Crystal record: Zn2ZrO4 (Pbam)

Zn2ZrO4 was modelled from Zn2HfO4 (Pbam; itself made from Cd2SnO4 by substitution) by replacing Hf by Zr.

Method
Our DFT code relaxed the cell in r2SCAN, with our DFT code's soft PAW datasets, plane waves to 500 eV, Gaussian smearing of 0.02 eV. That geometry also served for the hybrid HSE06 (our DFT code). A copy was also relaxed with PBEsol (our DFT code).

Computing times, on virtual CPUs of a shared AMD EPYC server
Method | k-points | One run
r2SCAN (our DFT code) | 5×3×7 | 31 s on 1 CPU
PBEsol (our DFT code) | 5×3×7 | 22 s on 1 CPU
LAK (VASP) | 5×3×7 | not given
MS1 (VASP) | 5×3×7 | not given
HSE06 (our DFT code) | 3×2×4 | 53 s on 1 CPU
DSH (VASP) | 3×2×4 | not given
HSE06+BSE (VASP) | 5×3×9 | not given
One run is the wall time to compute the 14-atom cell from scratch, at fixed geometry with those k-points, plus any analysis of its bands, orbitals and charges, which differs between methods. One run of DSH (VASP) leaves out the run for its permittivity. The time of a method with +BSE in its name includes its semilocal bands and screening, but not the run whose gap it borrows.

For the thermal conductivity, force constants were fitted to randomly displaced supercells, with k-meshes of their own, for the phonons' Boltzmann equation with three-phonon, four-phonon and isotope scattering. The crystal is perfect, ordered and at its 0 K volume, and conduction and scattering by electrons are left out. With r2SCAN or PBEsol, half of about 90 measured crystals came within a fifth and nine in ten within a factor of 2, not counting the softest and most anharmonic, for which no value is given. Heat that tunnels between modes is added, by Wigner's formula. A learned potential lacks long-range dipole forces, and is typically 10 to 25% from DFT.

Structure
Orthorhombic, Pbam (No. 55), with a = 5.214 Å, b = 9.674 Å, c = 3.283 Å
O 4g (0.181, 0.376, 0), 4h (0.145, 0.120, 1/2)
Zn 4h (0.011, 0.324, 1/2)
Zr 2a (0, 0, 0)

Stability
At 0 K, r2SCAN finds no imaginary vibration at the zone centre.

Properties
Property | r2SCAN | HSE06 | PBEsol
Band gap (eV) | 3.26 | 4.42 | 2.64
Formation energy (eV/atom) | −2.442 | n/a | −2.245
Volume per atom (Å³) | 11.83 | n/a | 11.73
Mean lattice thermal conductivity at 300 K (W/(m K)) | 8.75 | n/a | 7.92

In r2SCAN the valence edge is mainly O p; the conduction edge is mainly Zn s and O s. The hybrid DSH in the program VASP disagrees on the band gap, giving 5.54 eV. Excitons were added by the Bethe-Salpeter equation (HSE06+BSE, in VASP), on r2SCAN bands moved rigidly to the gap of HSE06. The equation's k-mesh and limited bands can put its refractive index 5% off, or 10% near the absorption edge. HSE06's gap is often 1 to 3 eV too narrow in a wide-gap crystal, and about 1 eV in a thin film, which puts the excitons too low by as much, and an index up to 15% too high. In HSE06+BSE, the mean refractive index at 589 nm is 2.11.